Relaxed structures: CdS

Shear strain was applied to CdS between [001] and [110]. The strain is the decrease of the right angle between them, in hundredths of a radian. Only the atoms relaxed in the strained cells.

CdS (F-43m), relaxed in PBEsol+D3(BJ) (VASP):
{"group": "F-43m", "cell": {"a": 5.782}, "sites": [["Cd", "4a", 0, 0, 0], ["S", "4d", 0.25, 0.25, 0.75]]}

CdS (F-43m), +2.25% shear strain between [001] and [110], relaxed in r2SCAN (our DFT code):
{"group": "Cm", "cell": {"a": 7.123, "b": 4.156, "c": 4.157, "beta": 124.4}, "sites": [["Cd", "2a", 0.0001, 0, 0.9965], ["S", "2a", 0.2499, 0.5, 0.2535]]}

CdS (F-43m), +2.25% shear strain between [001] and [110], relaxed in PBEsol (our DFT code):
{"group": "Cm", "cell": {"a": 7.058, "b": 4.118, "c": 4.119, "beta": 124.4}, "sites": [["Cd", "2a", 0, 0, 0.9965], ["S", "2a", 0.25, 0.5, 0.2535]]}

CdS (F-43m), +2.25% shear strain between [001] and [110], relaxed in SCAN+rVV10 (VASP):
{"group": "Cm", "cell": {"a": 7.088, "b": 4.136, "c": 4.136, "beta": 124.4}, "sites": [["Cd", "2a", 0, 0, 0.9968], ["S", "2a", 0.25, 0.5, 0.2532]]}

CdS (F-43m), +2.25% shear strain between [001] and [110], relaxed in LDA (CP2K):
{"group": "Cm", "cell": {"a": 7.03, "b": 4.102, "c": 4.103, "beta": 124.4}, "sites": [["Cd", "2a", 0, 0, 0.9965], ["S", "2a", 0.25, 0.5, 0.2535]]}

CdS (F-43m), +4.5% shear strain between [001] and [110], relaxed in r2SCAN (our DFT code):
{"group": "Cm", "cell": {"a": 7.047, "b": 4.156, "c": 4.157, "beta": 123.54}, "sites": [["Cd", "2a", 0.0002, 0, 0.9931], ["S", "2a", 0.2498, 0.5, 0.2569]]}

CdS (F-43m), +4.5% shear strain between [001] and [110], relaxed in SCAN+rVV10 (VASP):
{"group": "Cm", "cell": {"a": 7.012, "b": 4.136, "c": 4.137, "beta": 123.54}, "sites": [["Cd", "2a", 0.0002, 0, 0.993], ["S", "2a", 0.2498, 0.5, 0.257]]}

CdS (F-43m), +4.5% shear strain between [001] and [110], relaxed in LDA (CP2K):
{"group": "Cm", "cell": {"a": 6.955, "b": 4.102, "c": 4.103, "beta": 123.54}, "sites": [["Cd", "2a", 0.0002, 0, 0.9931], ["S", "2a", 0.2498, 0.5, 0.2569]]}

CdS (F-43m), +6.75% shear strain between [001] and [110], relaxed in r2SCAN (our DFT code):
{"group": "Cm", "cell": {"a": 6.971, "b": 4.156, "c": 4.159, "beta": 122.67}, "sites": [["Cd", "2a", 0.0005, 0, 0.9898], ["S", "2a", 0.2495, 0.5, 0.2602]]}

CdS (F-43m), +6.75% shear strain between [001] and [110], relaxed in PBEsol (our DFT code):
{"group": "Cm", "cell": {"a": 6.907, "b": 4.118, "c": 4.121, "beta": 122.67}, "sites": [["Cd", "2a", 0.0004, 0, 0.9898], ["S", "2a", 0.2496, 0.5, 0.2602]]}

CdS (F-43m), +6.75% shear strain between [001] and [110], relaxed in SCAN+rVV10 (VASP):
{"group": "Cm", "cell": {"a": 6.937, "b": 4.136, "c": 4.139, "beta": 122.67}, "sites": [["Cd", "2a", 0.0005, 0, 0.9895], ["S", "2a", 0.2495, 0.5, 0.2605]]}
